Relaxed structures: Ti3Co3GeSi2

In Ti3Co3GeSi2, every Ti atom was replaced by Hf or W. Each began in the structure of Ti3Co3GeSi2, and the atoms and the lattice relaxed within its symmetry.

Hf3Co3GeSi2 (P-62m), held on the lattice of Ti3Co3GeSi2, relaxed in PBE (GPAW):
{"group": "P-62m", "cell": {"a": 6.05, "c": 3.775}, "sites": [["Co", "3f", 0, 0.7565, 0], ["Ge", "1b", 0, 0, 0.5], ["Hf", "3g", 0, 0.4337, 0.5], ["Si", "2c", "1/3", "2/3", 0]]}
